Relaxed structures: InSn2

In InSn2, every Sn atom was replaced by Al, Zn or Ga. Each began in the structure of InSn2, and the atoms and the lattice relaxed within its symmetry.

InSn2 (I4/mmm), relaxed in r2SCAN (our DFT code):
{"group": "I4/mmm", "cell": {"a": 3.193, "c": 15.965}, "sites": [["In", "2a", 0, 0, 0], ["Sn", "4e", 0, 0, 0.3316]]}

InSn2 (I4/mmm), relaxed in PBEsol (our DFT code) (doubtful: it relaxed to a cell whose proportions differ from the given one's by over 8%):
{"group": "I4/mmm", "cell": {"a": 3.253, "c": 14.952}, "sites": [["In", "2a", 0, 0, 0], ["Sn", "4e", 0, 0, 0.3333]]}

InSn2 (I4/mmm), relaxed in r2SCAN+SOC (our DFT code):
{"group": "I4/mmm", "cell": {"a": 3.192, "c": 15.961}, "sites": [["In", "2a", 0, 0, 0], ["Sn", "4e", 0, 0, 0.3317]]}

InSn2 (I4/mmm), relaxed in AM05 (SIESTA) (doubtful: it relaxed to a cell whose proportions differ from the given one's by over 8%):
{"group": "I4/mmm", "cell": {"a": 3.278, "c": 14.897}, "sites": [["In", "2a", 0, 0, 0], ["Sn", "4e", 0, 0, 0.3339]]}

InAl2 (I4/mmm), relaxed in r2SCAN (our DFT code):
{"group": "I4/mmm", "cell": {"a": 3.027, "c": 12.632}, "sites": [["Al", "4e", 0, 0, 0.3211], ["In", "2a", 0, 0, 0]]}

InAl2 (I4/mmm), relaxed in r2SCAN+SOC (our DFT code):
{"group": "I4/mmm", "cell": {"a": 3.027, "c": 12.621}, "sites": [["Al", "4e", 0, 0, 0.3211], ["In", "2a", 0, 0, 0]]}

InAl2 (I4/mmm), relaxed in AM05 (SIESTA):
{"group": "I4/mmm", "cell": {"a": 3.032, "c": 12.533}, "sites": [["Al", "4e", 0, 0, 0.3223], ["In", "2a", 0, 0, 0]]}

InZn2 (I4/mmm), unstable to distortion according to a learned potential, relaxed in PBEsol (our DFT code):
{"group": "I4/mmm", "cell": {"a": 2.97, "c": 12.209}, "sites": [["In", "2a", 0, 0, 0], ["Zn", "4e", 0, 0, 0.3166]]}

InZn2 (I4/mmm), unstable to distortion according to a learned potential, relaxed in r2SCAN+SOC (our DFT code):
{"group": "I4/mmm", "cell": {"a": 2.978, "c": 12.315}, "sites": [["In", "2a", 0, 0, 0], ["Zn", "4e", 0, 0, 0.3163]]}

InZn2 (I4/mmm), unstable to distortion according to a learned potential, relaxed in AM05 (SIESTA):
{"group": "I4/mmm", "cell": {"a": 2.93, "c": 12.171}, "sites": [["In", "2a", 0, 0, 0], ["Zn", "4e", 0, 0, 0.3174]]}

InGa2 (I4/mmm), unstable to distortion according to a learned potential, relaxed in r2SCAN+SOC (our DFT code):
{"group": "I4/mmm", "cell": {"a": 3.139, "c": 12.609}, "sites": [["Ga", "4e", 0, 0, 0.3213], ["In", "2a", 0, 0, 0]]}

InGa2 (I4/mmm), unstable to distortion according to a learned potential, relaxed in AM05 (SIESTA):
{"group": "I4/mmm", "cell": {"a": 3.134, "c": 12.522}, "sites": [["Ga", "4e", 0, 0, 0.3229], ["In", "2a", 0, 0, 0]]}

InGa2 (I4/mmm), held on the lattice of InSn2, relaxed in r2SCAN (our DFT code):
{"group": "I4/mmm", "cell": {"a": 3.196, "c": 15.969}, "sites": [["Ga", "4e", 0, 0, 0.311], ["In", "2a", 0, 0, 0]]}

InGa2 (I4/mmm), held on the lattice of InSn2, relaxed in PBEsol (our DFT code) (doubtful: it relaxed to a cell whose proportions differ from the given one's by over 8%):
{"group": "I4/mmm", "cell": {"a": 3.253, "c": 14.953}, "sites": [["Ga", "4e", 0, 0, 0.3172], ["In", "2a", 0, 0, 0]]}

InGa2 (I4/mmm), held on the lattice of InSn2, relaxed in r2SCAN+SOC (our DFT code):
{"group": "I4/mmm", "cell": {"a": 3.192, "c": 15.961}, "sites": [["Ga", "4e", 0, 0, 0.3127], ["In", "2a", 0, 0, 0]]}

InGa2 (I4/mmm), held on the lattice of InSn2, relaxed in AM05 (SIESTA) (doubtful: it relaxed to a cell whose proportions differ from the given one's by over 8%):
{"group": "I4/mmm", "cell": {"a": 3.276, "c": 14.915}, "sites": [["Ga", "4e", 0, 0, 0.3174], ["In", "2a", 0, 0, 0]]}
